Hexagonal FeCd from first principles

FeCd was modelled from FeSn (P6/mmm) by replacing Sn by Cd.

Structure relaxed by PBE in the program VASP. Also run on that structure: SCAN (VASP). Relaxed separately: the machine-learned potential SevenNet-0.

Computing times, on virtual CPUs of a shared server
Method | k-points | One run
PBE (VASP) | 7×7×3 | 1.9 min on 4 CPUs
SCAN (VASP) | 7×7×3 | 7.9 min on 6 CPUs
SevenNet-0 | n/a | under 1 s on 1 CPU
One run is the wall time to compute the 12-atom cell from scratch, at fixed geometry with those k-points, plus any analysis of its bands, orbitals and charges, which differs between methods.

A machine-learned potential finds that this structure, once disturbed, distorts and gains at least 25 meV per atom. The density of states is a broadened average over interpolated bands, and can be 20% or more from the value at the Fermi level itself. Bulk FeCd was computed with one antiparallel order, which can lower its symmetry. At its relaxed geometry under PBE, the parallel order ends about 35 meV per magnetic atom lower, so the moment, gap and stability given are not the ground state's.

Method | Formation energy (eV/atom) | Volume per atom (Å³) | Bulk modulus (GPa) | Density of states within 0.4 eV of E_F (states/eV per atom)
PBE | 0.396 | 18.74 | n/a | 1.19
SevenNet-0 | 0.372 | 18.75 | 48 | n/a
SCAN | n/a | n/a | n/a | 0.95

It has no band gap in PBE, and the states at the Fermi level are mainly Fe d.

At 0 K, SevenNet-0 finds it unstable, with imaginary vibration at the zone centre (down to 55i cm⁻¹). In PBE it is unstable against its elements.

data_FeCd
_symmetry_space_group_name_H-M 'P6/mmm'
_symmetry_Int_Tables_number 191
_cell_length_a 5.249
_cell_length_b 5.249
_cell_length_c 4.712
_cell_angle_alpha 90
_cell_angle_beta 90
_cell_angle_gamma 120
loop_
_atom_site_label
_atom_site_fract_x
_atom_site_fract_y
_atom_site_fract_z
Fe1 0 0.5 0
Cd1 0 0 0
Cd2 0.3333 0.6667 0.5